CaGaF5 (Immm)

This crystal was modelled from ZnGaF5 (Immm) by replacing Zn by Ca.

How was it computed?
VASP relaxed the cell in r2SCAN, with PBE PAW potentials (F, Ca_sv, Ga_d), a 520 eV cutoff, Gaussian smearing of 0.02 eV. That geometry also served for the hybrid HSE06 (VASP). A copy was also relaxed with PBEsol (GPAW) and the machine-learned potential MACE-MPA-0.

Computing times, on virtual CPUs of a shared Intel Xeon server
Method | k-points | One run
r2SCAN (VASP) | 8×8×8 | not given
r2SCAN (GPAW) | 8×8×8 | 4.1 min on 4 CPUs
PBEsol (GPAW) | 8×8×8 | 2.5 min on 2 CPUs
HLE17 (VASP) | 8×8×8 | not given
r2SCANh (VASP) | 4×4×4 | not given
HSE06 (VASP) | 4×4×4 | not given
HSE06+BSE (VASP) | 7×7×7 | not given
MACE-MPA-0 | n/a | under 1 s on 1 CPU
One run is the wall time to compute the 7-atom cell from scratch, at fixed geometry with those k-points, plus any analysis of its bands, orbitals and charges, which differs between methods. The time of a method with +BSE in its name includes its semilocal bands and screening, but not the run whose gap it borrows.

A machine-learned potential finds that this structure, once disturbed, distorts and gains at least 13 meV per atom.

Where are the atoms?
{"space_group": "Immm (No. 71)", "abc_angstrom": [3.832, 6.486, 8.105], "angles": [90, 90, 90], "sites": [["F", "2d", 0, 0.5, 0], ["F", "4h", 0.5, 0.2058, 0], ["F", "4i", 0, 0, 0.2712], ["Ca", "2a", 0, 0, 0], ["Ga", "2c", 0, 0, 0.5]]}

Ca has 6 F at 2.20 to 2.34 Å; Ga has 6 F at 1.85 to 1.92 Å.

What does the calculation predict?
Property | Method and value
Band gap (eV) | r2SCAN gives 6.90, HSE06 gives 8.40, PBEsol gives 5.64
Formation energy (eV/atom) | r2SCAN gives −3.468, PBEsol gives −3.172
Volume per atom (Å³) | r2SCAN gives 14.39, PBEsol gives 14.57, MACE-MPA-0 gives 14.99
Bulk modulus (GPa) | MACE-MPA-0 gives 73
Harmonic-mean electron mass (m_e) | r2SCAN gives 0.582, PBEsol gives 0.587

In r2SCAN the gap is nearly direct; the valence edge is mainly F p; the conduction edge is mainly Ga s and F s. HLE17 in the program VASP disagrees on the harmonic-mean electron mass, giving 0.735 m_e. Excitons were added by the Bethe-Salpeter equation (HSE06+BSE, in VASP), on r2SCAN bands moved rigidly to the gap of HSE06. In tests, such excitons' binding energies lay 10 to 90% above those of published calculations. The ions are held still. In a polar crystal their screening weakens the real binding, at times severalfold if it is well under 1 eV. The equation's k-mesh and limited bands can put its refractive index 5% off, or 10% near the absorption edge. HSE06's gap is often 1 to 3 eV too narrow in a wide-gap crystal, and about 1 eV in a thin film, which puts the excitons too low by as much, and an index up to 15% too high. In HSE06+BSE, the lowest direct exciton's binding energy is 1.99 eV, the lowest bright exciton's energy is 6.69 eV and the mean refractive index at 589 nm is 1.43. The binding energy counts from the smallest direct gap, and that exciton is dark or weak.

What is known of its stability?
At 0 K, MACE-MPA-0 finds it unstable, with imaginary vibration in a supercell of 56 atoms (down to 91i cm⁻¹).